Relaxed structures: SrMgNiGa

In SrMgNiGa, one Sr atom in 8 was replaced by Zr, Ba or La. All runs used one cell of 32 atoms, in which the atoms and the lattice relaxed.

SrMgNiGa (R3m), relaxed in PBEsol:
{"group": "R3m", "cell": {"a": 4.245, "c": 17.475}, "sites": [["Ga", "3a", 0, 0, 0.211], ["Mg", "3a", 0, 0, 0.812], ["Ni", "3a", 0, 0, 0.5395], ["Sr", "3a", 0, 0, 0.9995]]}

SrMgNiGa (R3m), relaxed in HSE06:
{"group": "R3m", "cell": {"a": 4.303, "c": 17.628}, "sites": [["Ga", "3a", 0, 0, 0.2099], ["Mg", "3a", 0, 0, 0.8149], ["Ni", "3a", 0, 0, 0.5361], ["Sr", "3a", 0, 0, 0.0011]]}

Zr substituting for Sr in SrMgNiGa (R3m), 1 in 8, relaxed in r2SCAN:
{"group": "R3m", "cell": {"a": 8.389, "c": 36.021}, "sites": [["Ga", "3a", 0, 0, 0.1126], ["Ga", "3a", 0, 0, 0.61], ["Ga", "9b", 0.1701, 0.3402, 0.9423], ["Ga", "9b", 0.1751, 0.3503, 0.4337], ["Mg", "3a", 0, 0, 0.4075], ["Mg", "3a", 0, 0, 0.9033], ["Mg", "9b", 0.173, 0.346, 0.2423], ["Mg", "9b", 0.189, 0.378, 0.7341], ["Ni", "3a", 0, 0, 0.2643], ["Ni", "3a", 0, 0, 0.748], ["Ni", "9b", 0.1684, 0.3368, 0.1058], ["Ni", "9b", 0.1733, 0.3465, 0.6127], ["Sr", "3a", 0, 0, 0.497], ["Sr", "9b", 0.0037, 0.5019, 0.4995], ["Sr", "9b", 0.1691, 0.3381, 0.3367], ["Zr", "3a", 0, 0, 0.9835]]}

Zr substituting for Sr in SrMgNiGa (R3m), 1 in 8, relaxed in PBEsol:
{"group": "R3m", "cell": {"a": 8.289, "c": 35.919}, "sites": [["Ga", "3a", 0, 0, 0.388], ["Ga", "3a", 0, 0, 0.8858], ["Ga", "9b", 0.0088, 0.5044, 0.3903], ["Ga", "9b", 0.0216, 0.5108, 0.8993], ["Mg", "3a", 0, 0, 0.0966], ["Mg", "3a", 0, 0, 0.5936], ["Mg", "9b", 0.017, 0.5085, 0.0922], ["Mg", "9b", 0.0516, 0.5258, 0.6009], ["Ni", "3a", 0, 0, 0.2554], ["Ni", "3a", 0, 0, 0.7375], ["Ni", "9b", 0.0039, 0.5019, 0.2264], ["Ni", "9b", 0.0114, 0.5057, 0.7195], ["Sr", "3a", 0, 0, 0.5042], ["Sr", "9b", 0.0045, 0.5023, 0.9964], ["Sr", "9b", 0.1682, 0.3364, 0.8332], ["Zr", "3a", 0, 0, 0.0159]]}

Zr substituting for Sr in SrMgNiGa (R3m), 1 in 8, relaxed in HSE06:
{"group": "R3m", "cell": {"a": 8.395, "c": 36.425}, "sites": [["Ga", "3a", 0, 0, 0.3894], ["Ga", "3a", 0, 0, 0.886], ["Ga", "9b", 0.008, 0.504, 0.3906], ["Ga", "9b", 0.0226, 0.5113, 0.9], ["Mg", "3a", 0, 0, 0.0966], ["Mg", "3a", 0, 0, 0.5925], ["Mg", "9b", 0.0146, 0.5073, 0.0909], ["Mg", "9b", 0.0497, 0.5249, 0.5995], ["Ni", "3a", 0, 0, 0.2558], ["Ni", "3a", 0, 0, 0.7374], ["Ni", "9b", 0.0042, 0.5021, 0.2272], ["Ni", "9b", 0.0134, 0.5067, 0.7201], ["Sr", "3a", 0, 0, 0.5037], ["Sr", "9b", 0.0057, 0.5029, 0.9964], ["Sr", "9b", 0.1684, 0.3367, 0.833], ["Zr", "3a", 0, 0, 0.0174]]}

Ba substituting for Sr in SrMgNiGa (R3m), 1 in 8, relaxed in r2SCAN:
{"group": "R3m", "cell": {"a": 8.565, "c": 35.622}, "sites": [["Ba", "3a", 0, 0, 0.9979], ["Ga", "3a", 0, 0, 0.3963], ["Ga", "3a", 0, 0, 0.8939], ["Ga", "9b", 0.0007, 0.5003, 0.3964], ["Ga", "9b", 0.1679, 0.3357, 0.2276], ["Mg", "3a", 0, 0, 0.0933], ["Mg", "3a", 0, 0, 0.5929], ["Mg", "9b", 0.1669, 0.3338, 0.4268], ["Mg", "9b", 0.1689, 0.3377, 0.9246], ["Ni", "3a", 0, 0, 0.2283], ["Ni", "3a", 0, 0, 0.7314], ["Ni", "9b", 0.1669, 0.3339, 0.5637], ["Ni", "9b", 0.1671, 0.3343, 0.0667], ["Sr", "3a", 0, 0, 0.4994], ["Sr", "9b", 0.0004, 0.5002, 0.0008], ["Sr", "9b", 0.1673, 0.3346, 0.8328]]}

Ba substituting for Sr in SrMgNiGa (R3m), 1 in 8, relaxed in PBEsol:
{"group": "R3m", "cell": {"a": 8.494, "c": 35.303}, "sites": [["Ba", "3a", 0, 0, 0.9985], ["Ga", "3a", 0, 0, 0.3955], ["Ga", "3a", 0, 0, 0.8936], ["Ga", "9b", 0.0005, 0.5003, 0.3957], ["Ga", "9b", 0.1678, 0.3355, 0.2269], ["Mg", "3a", 0, 0, 0.0945], ["Mg", "3a", 0, 0, 0.594], ["Mg", "9b", 0.1668, 0.3337, 0.4279], ["Mg", "9b", 0.1691, 0.3382, 0.926], ["Ni", "3a", 0, 0, 0.2271], ["Ni", "3a", 0, 0, 0.7304], ["Ni", "9b", 0.1669, 0.3338, 0.5628], ["Ni", "9b", 0.1671, 0.3341, 0.0653], ["Sr", "3a", 0, 0, 0.5], ["Sr", "9b", 0.0001, 0.5, 0.0013], ["Sr", "9b", 0.167, 0.3341, 0.8335]]}

Ba substituting for Sr in SrMgNiGa (R3m), 1 in 8, relaxed in HSE06:
{"group": "R3m", "cell": {"a": 8.615, "c": 35.616}, "sites": [["Ba", "3a", 0, 0, 0.0024], ["Ga", "3a", 0, 0, 0.1061], ["Ga", "3a", 0, 0, 0.6037], ["Ga", "9b", 0.0027, 0.5014, 0.1058], ["Ga", "9b", 0.1668, 0.3335, 0.937], ["Mg", "3a", 0, 0, 0.4074], ["Mg", "3a", 0, 0, 0.907], ["Mg", "9b", 0.0009, 0.5005, 0.9068], ["Mg", "9b", 0.0043, 0.5022, 0.4089], ["Ni", "3a", 0, 0, 0.2684], ["Ni", "3a", 0, 0, 0.7714], ["Ni", "9b", 0.0006, 0.5003, 0.7691], ["Ni", "9b", 0.001, 0.5005, 0.2659], ["Sr", "3a", 0, 0, 0.5009], ["Sr", "9b", 0.0015, 0.5007, 0.5007], ["Sr", "9b", 0.1668, 0.3335, 0.3327]]}

La substituting for Sr in SrMgNiGa (R3m), 1 in 8, relaxed in r2SCAN:
{"group": "R3m", "cell": {"a": 8.54, "c": 35.245}, "sites": [["Ga", "3a", 0, 0, 0.3926], ["Ga", "3a", 0, 0, 0.8961], ["Ga", "9b", 0.0018, 0.5009, 0.8958], ["Ga", "9b", 0.0043, 0.5021, 0.3946], ["La", "3a", 0, 0, 0.0046], ["Mg", "3a", 0, 0, 0.0944], ["Mg", "3a", 0, 0, 0.5929], ["Mg", "9b", 0.0037, 0.5018, 0.5943], ["Mg", "9b", 0.0078, 0.5039, 0.0922], ["Ni", "3a", 0, 0, 0.2331], ["Ni", "3a", 0, 0, 0.736], ["Ni", "9b", 0.0006, 0.5003, 0.2321], ["Ni", "9b", 0.0054, 0.5027, 0.726], ["Sr", "3a", 0, 0, 0.501], ["Sr", "9b", 0.0037, 0.5018, 0.5003], ["Sr", "9b", 0.1669, 0.3338, 0.3318]]}

La substituting for Sr in SrMgNiGa (R3m), 1 in 8, relaxed in PBEsol:
{"group": "R3m", "cell": {"a": 8.472, "c": 34.9}, "sites": [["Ga", "3a", 0, 0, 0.3913], ["Ga", "3a", 0, 0, 0.8956], ["Ga", "9b", 0.002, 0.501, 0.8952], ["Ga", "9b", 0.0049, 0.5025, 0.394], ["La", "3a", 0, 0, 0.0049], ["Mg", "3a", 0, 0, 0.0954], ["Mg", "3a", 0, 0, 0.594], ["Mg", "9b", 0.004, 0.502, 0.5955], ["Mg", "9b", 0.0097, 0.5048, 0.0934], ["Ni", "3a", 0, 0, 0.2323], ["Ni", "3a", 0, 0, 0.736], ["Ni", "9b", 0.0005, 0.5003, 0.2311], ["Ni", "9b", 0.0056, 0.5028, 0.7248], ["Sr", "3a", 0, 0, 0.5016], ["Sr", "9b", 0.0043, 0.5021, 0.5007], ["Sr", "9b", 0.1675, 0.335, 0.3321]]}

La substituting for Sr in SrMgNiGa (R3m), 1 in 8, relaxed in HSE06:
{"group": "R3m", "cell": {"a": 8.589, "c": 35.225}, "sites": [["Ga", "3a", 0, 0, 0.1034], ["Ga", "3a", 0, 0, 0.6079], ["Ga", "9b", 0.1678, 0.3356, 0.4375], ["Ga", "9b", 0.1692, 0.3384, 0.939], ["La", "3a", 0, 0, 0.9951], ["Mg", "3a", 0, 0, 0.4073], ["Mg", "3a", 0, 0, 0.9057], ["Mg", "9b", 0.1686, 0.3372, 0.7392], ["Mg", "9b", 0.1711, 0.3421, 0.2415], ["Ni", "3a", 0, 0, 0.2618], ["Ni", "3a", 0, 0, 0.766], ["Ni", "9b", 0.1671, 0.3342, 0.1005], ["Ni", "9b", 0.1695, 0.3389, 0.6078], ["Sr", "3a", 0, 0, 0.499], ["Sr", "9b", 0.0005, 0.5002, 0.002], ["Sr", "9b", 0.1693, 0.3385, 0.8333]]}
